Relaxed structures: LiFeO2

Films of LiFeO2 with (001) faces were cut to different thicknesses. Each has the bulk's composition, and bare surfaces. The in-plane lattice was held at the bulk's, and all atoms relaxed.

LiFeO2 (I41/amd), spin-polarized, relaxed in r2SCAN (VASP):
{"group": "I4_1/amd", "origin": 2, "cell": {"a": 4.076, "c": 8.554}, "sites": [["Fe", "4a", 0, 0.25, 0.875], ["Li", "4b", 0, 0.25, 0.375], ["O", "8e", 0, 0.25, 0.1109]]}

The (001) surface of LiFeO2 (I41/amd), 4.1 Å film, spin-polarized, relaxed in r2SCAN (VASP):
8
Lattice="4.0771 0 0 0 4.0771 0 0 0 15.2172" pbc="T T F"
O 2.039 0 6.447
Li 0 0 6.555
O 0 2.039 6.602
Fe 2.039 2.039 6.62
Fe 0 2.039 8.597
O 2.039 2.039 8.615
Li 2.039 0 8.662
O 0 0 8.77

The (001) surface of LiFeO2 (I41/amd), 6.1 Å film, spin-polarized, relaxed in r2SCAN (VASP):
12
Lattice="4.0771 0 0 0 4.0771 0 0 0 17.2487" pbc="T T F"
O 2.039 0 6.369
Li 0 0 6.462
O 0 2.039 6.587
Fe 2.039 2.039 6.551
O 2.039 2.039 8.505
Li 2.039 0 8.624
Fe 0 2.039 8.624
O 0 0 8.743
Fe 0 0 10.698
O 0 2.039 10.662
Li 2.039 2.039 10.787
O 2.039 0 10.879

The (001) surface of LiFeO2 (I41/amd), 6.1 Å film, spin-polarized, relaxed in PBEsol (VASP):
12
Lattice="3.9884 0 0 0 3.9884 0 0 0 17.2487" pbc="T T F"
Li 0 0 6.527
O 1.994 0 6.451
Fe 1.994 1.994 6.64
O 0 1.994 6.669
O 0 0 8.628
Li 1.994 0 8.624
Fe 0 1.994 8.624
O 1.994 1.994 8.621
Fe 0 0 10.609
O 0 1.994 10.579
Li 1.994 1.994 10.722
O 1.994 0 10.797

The (001) surface of LiFeO2 (I41/amd), 8.1 Å film, spin-polarized, relaxed in r2SCAN (VASP):
16
Lattice="4.0771 0 0 0 4.0771 0 0 0 19.2802" pbc="T T F"
O 2.039 0 6.321
Li 0 0 6.426
O 0 2.039 6.524
Fe 2.039 2.039 6.485
O 2.039 2.039 8.437
Li 2.039 0 8.474
Fe 0 2.039 8.579
O 0 0 8.699
O 0 2.039 10.581
Fe 0 0 10.701
O 2.039 0 10.843
Li 2.039 2.039 10.806
O 0 0 12.756
Fe 2.039 0 12.795
Li 0 2.039 12.854
O 2.039 2.039 12.959
